Relaxed structures: Sn3S4Se2

In Sn3S4Se2, a fraction x of the Sn atoms was replaced by Hf. Every composition used one cell of 9 atoms with 3 of these sites, and the atoms and the lattice relaxed.

Sn3S4Se2 (Cm), relaxed in r2SCAN+D3(BJ) (our DFT code):
{"group": "Cm", "cell": {"a": 19.284, "b": 3.717, "c": 6.059, "beta": 90.05}, "sites": [["S", "2a", 0.111, 0, 0.7561], ["S", "2a", 0.2226, 0, 0.2317], ["S", "2a", 0.2774, 0.5, 0.7523], ["S", "2a", 0.4446, 0, 0.7573], ["Se", "2a", 0.0571, 0.5, 0.2603], ["Se", "2a", 0.3873, 0.5, 0.2579], ["Sn", "2a", 0.0002, 0, 0.9969], ["Sn", "2a", 0.1676, 0.5, 0.9945], ["Sn", "2a", 0.3322, 0, 0.9929]]}

Sn3S4Se2 (Cm), relaxed in rVV10 (our DFT code):
{"group": "Cm", "cell": {"a": 19.749, "b": 3.809, "c": 5.924, "beta": 90.01}, "sites": [["S", "2a", 0.0554, 0.5, 0.746], ["S", "2a", 0.2229, 0, 0.7417], ["S", "2a", 0.2773, 0.5, 0.2419], ["S", "2a", 0.3886, 0.5, 0.7456], ["Se", "2a", 0.1128, 0, 0.2691], ["Se", "2a", 0.443, 0, 0.2721], ["Sn", "2a", 0.168, 0.5, 0.9925], ["Sn", "2a", 0.3323, 0, 0.9952], ["Sn", "2a", 0.4996, 0.5, 0.9959]]}

Sn3S4Se2 (Cm), relaxed in vdW-DF3-opt2 (Quantum ESPRESSO):
{"group": "Cm", "cell": {"a": 19.465, "b": 3.753, "c": 5.91, "beta": 90.04}, "sites": [["S", "2a", 0.1114, 0, 0.7466], ["S", "2a", 0.2228, 0, 0.2431], ["S", "2a", 0.2771, 0.5, 0.7421], ["S", "2a", 0.4446, 0, 0.7463], ["Se", "2a", 0.0568, 0.5, 0.2701], ["Se", "2a", 0.3874, 0.5, 0.2668], ["Sn", "2a", 0.0003, 0, 0.9963], ["Sn", "2a", 0.1676, 0.5, 0.9962], ["Sn", "2a", 0.3321, 0, 0.9924]]}

Sn3S4Se2 (Cm), relaxed in LDA (VASP):
{"group": "Cm", "cell": {"a": 19.173, "b": 3.698, "c": 5.787, "beta": 90.06}, "sites": [["S", "2a", 0.1112, 0, 0.7436], ["S", "2a", 0.2228, 0, 0.2447], ["S", "2a", 0.2771, 0.5, 0.7391], ["S", "2a", 0.4446, 0, 0.7433], ["Se", "2a", 0.0568, 0.5, 0.2743], ["Se", "2a", 0.3873, 0.5, 0.271], ["Sn", "2a", 0.0003, 0, 0.9963], ["Sn", "2a", 0.1676, 0.5, 0.9957], ["Sn", "2a", 0.3322, 0, 0.992]]}

Sn3S4Se2 (Cm), relaxed in r2SCAN+rVV10+SOC (our DFT code):
{"group": "Cm", "cell": {"a": 19.29, "b": 3.719, "c": 6.068, "beta": 90.05}, "sites": [["S", "2a", 0.111, 0, 0.7561], ["S", "2a", 0.2226, 0, 0.2319], ["S", "2a", 0.2774, 0.5, 0.7523], ["S", "2a", 0.4446, 0, 0.7571], ["Se", "2a", 0.057, 0.5, 0.2603], ["Se", "2a", 0.3874, 0.5, 0.2579], ["Sn", "2a", 0.0002, 0, 0.9968], ["Sn", "2a", 0.1676, 0.5, 0.9946], ["Sn", "2a", 0.3322, 0, 0.9929]]}

Sn3S4Se2 (Cm), relaxed in HSE06+D3(BJ) (our DFT code):
{"group": "Cm", "cell": {"a": 19.093, "b": 3.678, "c": 5.823, "beta": 90.0}, "sites": [["S", "2a", 0.1114, 0, 0.2513], ["S", "2a", 0.2227, 0, 0.7594], ["S", "2a", 0.2772, 0.5, 0.2558], ["S", "2a", 0.4446, 0, 0.2515], ["Se", "2a", 0.0568, 0.5, 0.7312], ["Se", "2a", 0.3874, 0.5, 0.7343], ["Sn", "2a", 0.0003, 0, 0.0043], ["Sn", "2a", 0.1676, 0.5, 0.0042], ["Sn", "2a", 0.3322, 0, 0.008]]}

HfSn2S4Se2 (Cm), relaxed in r2SCAN+D3(BJ) (our DFT code):
{"group": "Cm", "cell": {"a": 19.334, "b": 3.698, "c": 6.068, "beta": 90.66}, "sites": [["Hf", "2a", 0.0016, 0, 0.9671], ["S", "2a", 0.1136, 0, 0.7562], ["S", "2a", 0.2217, 0, 0.2428], ["S", "2a", 0.2768, 0.5, 0.7651], ["S", "2a", 0.4435, 0, 0.7524], ["Se", "2a", 0.0532, 0.5, 0.2496], ["Se", "2a", 0.392, 0.5, 0.254], ["Sn", "2a", 0.1665, 0.5, 0.0065], ["Sn", "2a", 0.3311, 0, 0.0065]]}

HfSn2S4Se2 (Cm), relaxed in rVV10 (our DFT code):
{"group": "Cm", "cell": {"a": 19.757, "b": 3.769, "c": 5.989, "beta": 90.94}, "sites": [["Hf", "2a", 0.0022, 0, 0.9542], ["S", "2a", 0.1134, 0, 0.749], ["S", "2a", 0.222, 0, 0.2571], ["S", "2a", 0.2759, 0.5, 0.7603], ["S", "2a", 0.4446, 0, 0.7419], ["Se", "2a", 0.0518, 0.5, 0.2535], ["Se", "2a", 0.3944, 0.5, 0.2589], ["Sn", "2a", 0.1656, 0.5, 0.013], ["Sn", "2a", 0.33, 0, 0.0121]]}

HfSn2S4Se2 (Cm), relaxed in vdW-DF3-opt2 (Quantum ESPRESSO):
{"group": "Cm", "cell": {"a": 19.451, "b": 3.716, "c": 5.966, "beta": 90.99}, "sites": [["Hf", "2a", 0.002, 0, 0.9604], ["S", "2a", 0.1131, 0, 0.7488], ["S", "2a", 0.2221, 0, 0.2557], ["S", "2a", 0.276, 0.5, 0.7584], ["S", "2a", 0.4443, 0, 0.7436], ["Se", "2a", 0.0519, 0.5, 0.2541], ["Se", "2a", 0.3941, 0.5, 0.2585], ["Sn", "2a", 0.1657, 0.5, 0.0111], ["Sn", "2a", 0.3308, 0, 0.0094]]}

HfSn2S4Se2 (Cm), relaxed in LDA (VASP):
{"group": "Cm", "cell": {"a": 19.161, "b": 3.66, "c": 5.846, "beta": 91.2}, "sites": [["Hf", "2a", 0.002, 0, 0.9607], ["S", "2a", 0.113, 0, 0.7459], ["S", "2a", 0.2223, 0, 0.2571], ["S", "2a", 0.2758, 0.5, 0.756], ["S", "2a", 0.4436, 0, 0.7406], ["Se", "2a", 0.0518, 0.5, 0.2585], ["Se", "2a", 0.3946, 0.5, 0.2623], ["Sn", "2a", 0.1658, 0.5, 0.0104], ["Sn", "2a", 0.331, 0, 0.0085]]}

HfSn2S4Se2 (Cm), relaxed in r2SCAN+rVV10+SOC (our DFT code):
{"group": "Cm", "cell": {"a": 19.338, "b": 3.698, "c": 6.074, "beta": 90.68}, "sites": [["Hf", "2a", 0.0016, 0, 0.9674], ["S", "2a", 0.1135, 0, 0.756], ["S", "2a", 0.2218, 0, 0.2429], ["S", "2a", 0.2768, 0.5, 0.7648], ["S", "2a", 0.4437, 0, 0.7523], ["Se", "2a", 0.0532, 0.5, 0.2498], ["Se", "2a", 0.392, 0.5, 0.254], ["Sn", "2a", 0.1664, 0.5, 0.0064], ["Sn", "2a", 0.3312, 0, 0.0064]]}

HfSn2S4Se2 (Cm), relaxed in HSE06+D3(BJ) (our DFT code):
{"group": "Cm", "cell": {"a": 19.131, "b": 3.658, "c": 5.847, "beta": 90.69}, "sites": [["Hf", "2a", 0.0014, 0, 0.9693], ["S", "2a", 0.114, 0, 0.7481], ["S", "2a", 0.222, 0, 0.2497], ["S", "2a", 0.2767, 0.5, 0.7561], ["S", "2a", 0.4434, 0, 0.7425], ["Se", "2a", 0.0535, 0.5, 0.2614], ["Se", "2a", 0.3913, 0.5, 0.2624], ["Sn", "2a", 0.1665, 0.5, 0.0063], ["Sn", "2a", 0.3312, 0, 0.0042]]}

Hf2SnS4Se2 (Cm), relaxed in r2SCAN+D3(BJ) (our DFT code):
{"group": "Cm", "cell": {"a": 19.205, "b": 3.684, "c": 6.047, "beta": 90.9}, "sites": [["Hf", "2a", 0.3334, 0, 0.972], ["Hf", "2a", 0.4986, 0.5, 0.0004], ["S", "2a", 0.11, 0, 0.7658], ["S", "2a", 0.2266, 0, 0.2295], ["S", "2a", 0.277, 0.5, 0.7482], ["S", "2a", 0.4461, 0, 0.7612], ["Se", "2a", 0.0552, 0.5, 0.2682], ["Se", "2a", 0.3866, 0.5, 0.2498], ["Sn", "2a", 0.1665, 0.5, 0.005]]}

Hf2SnS4Se2 (Cm), relaxed in rVV10 (our DFT code):
{"group": "Cm", "cell": {"a": 19.502, "b": 3.739, "c": 6.013, "beta": 91.38}, "sites": [["Hf", "2a", 0.3336, 0, 0.9634], ["Hf", "2a", 0.4978, 0.5, 0.0015], ["S", "2a", 0.1086, 0, 0.7631], ["S", "2a", 0.2294, 0, 0.2342], ["S", "2a", 0.2775, 0.5, 0.7399], ["S", "2a", 0.4464, 0, 0.7565], ["Se", "2a", 0.0544, 0.5, 0.2781], ["Se", "2a", 0.3866, 0.5, 0.2526], ["Sn", "2a", 0.1657, 0.5, 0.0108]]}

Hf2SnS4Se2 (Cm), relaxed in r2SCAN+rVV10+SOC (our DFT code):
{"group": "Cm", "cell": {"a": 19.203, "b": 3.683, "c": 6.051, "beta": 90.91}, "sites": [["Hf", "2a", 0.3335, 0, 0.9722], ["Hf", "2a", 0.4986, 0.5, 0.0004], ["S", "2a", 0.1099, 0, 0.7656], ["S", "2a", 0.2267, 0, 0.2296], ["S", "2a", 0.2771, 0.5, 0.7481], ["S", "2a", 0.446, 0, 0.7609], ["Se", "2a", 0.0551, 0.5, 0.2682], ["Se", "2a", 0.3867, 0.5, 0.25], ["Sn", "2a", 0.1665, 0.5, 0.005]]}

Hf2SnS4Se2 (Cm), relaxed in HSE06+D3(BJ) (our DFT code):
{"group": "Cm", "cell": {"a": 19.002, "b": 3.644, "c": 5.833, "beta": 90.9}, "sites": [["Hf", "2a", 0.3331, 0, 0.972], ["Hf", "2a", 0.4989, 0.5, 0.9993], ["S", "2a", 0.1109, 0, 0.7575], ["S", "2a", 0.2262, 0, 0.239], ["S", "2a", 0.2762, 0.5, 0.7378], ["S", "2a", 0.4461, 0, 0.7503], ["Se", "2a", 0.0554, 0.5, 0.2785], ["Se", "2a", 0.3866, 0.5, 0.2596], ["Sn", "2a", 0.1666, 0.5, 0.0059]]}

Hf2SnS4Se2 (Cm), relaxed in LDA (SIESTA):
{"group": "Cm", "cell": {"a": 18.902, "b": 3.633, "c": 5.745, "beta": 91.58}, "sites": [["Hf", "2a", 0.3338, 0, 0.9616], ["Hf", "2a", 0.4978, 0.5, 0.004], ["S", "2a", 0.1074, 0, 0.7529], ["S", "2a", 0.2307, 0, 0.2441], ["S", "2a", 0.2778, 0.5, 0.7282], ["S", "2a", 0.4469, 0, 0.7491], ["Se", "2a", 0.0536, 0.5, 0.2897], ["Se", "2a", 0.3861, 0.5, 0.2601], ["Sn", "2a", 0.1659, 0.5, 0.0104]]}

Hf3S4Se2 (Cm), relaxed in r2SCAN+D3(BJ) (our DFT code):
{"group": "Cm", "cell": {"a": 19.054, "b": 3.673, "c": 6.01, "beta": 90.1}, "sites": [["Hf", "2a", 0.0003, 0, 0.9917], ["Hf", "2a", 0.1677, 0.5, 0.9929], ["Hf", "2a", 0.3321, 0, 0.9912], ["S", "2a", 0.1109, 0, 0.7591], ["S", "2a", 0.2222, 0, 0.2297], ["S", "2a", 0.2778, 0.5, 0.7555], ["S", "2a", 0.4443, 0, 0.7613], ["Se", "2a", 0.0567, 0.5, 0.2601], ["Se", "2a", 0.388, 0.5, 0.2586]]}

Hf3S4Se2 (Cm), relaxed in rVV10 (our DFT code):
{"group": "Cm", "cell": {"a": 19.258, "b": 3.714, "c": 5.99, "beta": 90.12}, "sites": [["Hf", "2a", 0.0003, 0, 0.9903], ["Hf", "2a", 0.1677, 0.5, 0.9928], ["Hf", "2a", 0.332, 0, 0.9904], ["S", "2a", 0.111, 0, 0.755], ["S", "2a", 0.2222, 0, 0.2335], ["S", "2a", 0.2778, 0.5, 0.7511], ["S", "2a", 0.4442, 0, 0.7571], ["Se", "2a", 0.0567, 0.5, 0.2657], ["Se", "2a", 0.3881, 0.5, 0.2641]]}

Hf3S4Se2 (Cm), relaxed in r2SCAN+rVV10+SOC (our DFT code):
{"group": "Cm", "cell": {"a": 19.046, "b": 3.672, "c": 6.01, "beta": 90.11}, "sites": [["Hf", "2a", 0.0003, 0, 0.9917], ["Hf", "2a", 0.1677, 0.5, 0.993], ["Hf", "2a", 0.3321, 0, 0.9912], ["S", "2a", 0.1109, 0, 0.7588], ["S", "2a", 0.2222, 0, 0.23], ["S", "2a", 0.2778, 0.5, 0.7552], ["S", "2a", 0.4443, 0, 0.7609], ["Se", "2a", 0.0567, 0.5, 0.2603], ["Se", "2a", 0.3881, 0.5, 0.2589]]}

Hf3S4Se2 (Cm), relaxed in HSE06+D3(BJ) (our DFT code):
{"group": "Cm", "cell": {"a": 18.872, "b": 3.634, "c": 5.801, "beta": 90.09}, "sites": [["Hf", "2a", 0.0003, 0, 0.9909], ["Hf", "2a", 0.1677, 0.5, 0.994], ["Hf", "2a", 0.3321, 0, 0.9906], ["S", "2a", 0.1112, 0, 0.7493], ["S", "2a", 0.2224, 0, 0.2409], ["S", "2a", 0.2776, 0.5, 0.745], ["S", "2a", 0.4442, 0, 0.7503], ["Se", "2a", 0.0565, 0.5, 0.2705], ["Se", "2a", 0.3881, 0.5, 0.2686]]}

Hf3S4Se2 (Cm), relaxed in LDA (SIESTA):
{"group": "Cm", "cell": {"a": 18.614, "b": 3.593, "c": 5.721, "beta": 90.08}, "sites": [["Hf", "2a", 0.0003, 0, 0.9894], ["Hf", "2a", 0.1679, 0.5, 0.9932], ["Hf", "2a", 0.3318, 0, 0.9908], ["S", "2a", 0.1112, 0, 0.7455], ["S", "2a", 0.2221, 0, 0.2444], ["S", "2a", 0.2779, 0.5, 0.7419], ["S", "2a", 0.4442, 0, 0.7472], ["Se", "2a", 0.0565, 0.5, 0.2744], ["Se", "2a", 0.3882, 0.5, 0.2732]]}
